Hexagonal RhCuAl2 from first principles

RhCuAl2 was built from IrCuAl2 (P63mc; itself made from IrAl3 by substitution) by replacing Ir by Rh.

We optimised the atoms and lattice with plane-wave r2SCAN in our DFT code, keeping the symmetry. For comparison we relaxed it with the hybrid HSE06 (our DFT code) and PBEsol (our DFT code).

Computing times, on virtual CPUs of a shared AMD EPYC server
Method | k-points | One run
r2SCAN (our DFT code) | 10×10×5 | 66 s on 1 CPU
PBEsol (our DFT code) | 10×10×5 | 31 s on 1 CPU
LAK (VASP) | 10×10×5 | not given
TM (VASP) | 10×10×5 | not given
HSE12s (our DFT code) | 8×8×4 | 56 s on 4 CPUs
HSE06 (our DFT code) | 8×8×4 | 59 s on 4 CPUs
One run is the wall time to compute the 8-atom cell from scratch, at fixed geometry with those k-points, plus any analysis of its bands, orbitals and charges, which differs between methods.

The resistivity is only the part that phonons cause in a perfect, ordered crystal, by the Boltzmann equation with harmonic phonons and no thermal expansion. In tests, half of 74 compounds measured 1.1 to 2 times r2SCAN's value, or 1.2 to 2.1 times PBEsol's, in part from their defects. A quarter measured more, carbides often several times as much, and a few about a third less than was computed. The mean over directions is the inverse of the mean conductivity, and is near a polycrystal's value. HSE06 tends to make a metal's bands too wide and its moments too large, so a GGA is often nearer to measurement. The density of states is a broadened average over interpolated bands, and can be 20% or more from the value at the Fermi level itself.

The crystal is hexagonal (P63mc). Its primitive cell in POSCAR format:
RhCuAl2
1.0
4.1213 0 0
-2.0607 3.5692 0
0 0 7.7612
Al Cu Rh
4 2 2
Direct
0 0 0.2942
0 0 0.7942
0.3333 0.6667 0.5652
0.6667 0.3333 0.0652
0.6667 0.3333 0.4056
0.3333 0.6667 0.9056
0.3333 0.6667 0.235
0.6667 0.3333 0.735

Property | r2SCAN | HSE06 | PBEsol
Formation energy (eV/atom) | −0.585 | −0.673 | −0.550
Volume per atom (Å³) | 14.27 | 14.36 | 14.16
Resistivity from phonons at 300 K (mean over directions), in μΩ cm | 11.5 | n/a | 11.5
Bulk modulus (GPa) | n/a | n/a | 149
Density of states at E_F (states/eV per atom) | 0.36 | 0.33 | 0.38
Shear modulus (GPa) | n/a | n/a | 57

It has no band gap in r2SCAN. It has none in HSE12s or HSE06 either.

At 0 K, r2SCAN finds no imaginary vibration in a supercell of 256 atoms.